Relaxed structures: TaNbC

Films of TaNbC with (11-20) faces were cut to different thicknesses. Each has the bulk's composition, and bare surfaces. The in-plane lattice was held at the bulk's, and all atoms relaxed.

The (11-20) surface of TaNbC (P3m1), 9.3 Å film, relaxed in PBEsol:
18
Lattice="4.9366 0 0 0 5.3738 0 0 0 20.7565" pbc="T T F"
Nb 3.783 0.954 6.581
C 0.016 2.692 6.572
Ta 1.175 4.421 6.624
Ta 1.271 1.765 8.021
Nb 3.653 3.607 8.014
C 4.933 0.001 8.073
Nb 3.703 0.904 9.592
C 4.935 2.684 9.583
Ta 1.213 4.467 9.6
Ta 1.213 1.78 11.157
Nb 3.703 3.591 11.165
C 4.935 5.371 11.173
Nb 3.653 0.92 12.743
C 4.933 2.688 12.684
Ta 1.271 4.452 12.735
Ta 1.175 1.735 14.133
C 0.016 0.005 14.184
Nb 3.783 3.641 14.175
